Orthorhombic Th2Al5Pt from first principles

Th2Al5Pt was derived from ThPt3 (P63/mmc) by replacing 83.3% of the Pt by Al in an ordered pattern.

How was it computed?
We optimised the atoms and lattice with plane-wave r2SCAN, keeping the symmetry. For comparison we relaxed it with PBEsol and the machine-learned potential MACE-MPA-0.

Computing times, on virtual CPUs of a shared Intel Xeon (Granite Rapids) server
Method | k-points | One run
r2SCAN | 7×7×7 | 3.3 min on 1 CPU
PBEsol | 7×7×7 | 1.8 min on 1 CPU
MACE-MPA-0 | n/a | under 1 s on 1 CPU
One run is the wall time to compute the 8-atom cell from scratch, at fixed geometry with those k-points, plus any analysis of its bands, orbitals and charges, which differs between methods.

The cell's proportions changed by 24% as it relaxed. The density of states is a broadened average over interpolated bands, and can be 20% or more from the value at the Fermi level itself.

What does the calculation predict?
Property | r2SCAN | PBEsol | MACE-MPA-0
Formation energy (eV/atom) | −0.644 | −0.576 | −0.604
Volume per atom (Å³) | 20.91 | 20.38 | 20.90
Bulk modulus (GPa) | n/a | 102 | 95
Density of states within 0.4 eV of E_F (states/eV per atom) | 0.44 | 0.50 | n/a
Shear modulus (GPa) | n/a | 34 | 35
Debye temperature from elasticity (K) | n/a | 250 | 257

It has no band gap in r2SCAN, and the states at the Fermi level are mainly Al p and Th d.

What is known of its stability?
At 0 K, r2SCAN finds no imaginary vibration at the zone centre.

Where are the atoms?
The crystal is orthorhombic, Amm2 (No. 38), with a = 4.421 Å, b = 6.656 Å, c = 11.370 Å. Its sites are Al 4e (1/2, 0.298, 0.4260), 2b (1/2, 0, 0.1438), 4d (0, 0.207, 0.0663); Pt 2a (0, 0, 0.8695); Th 2a (0, 0, 0.3339), 2b (1/2, 0, 0.6681).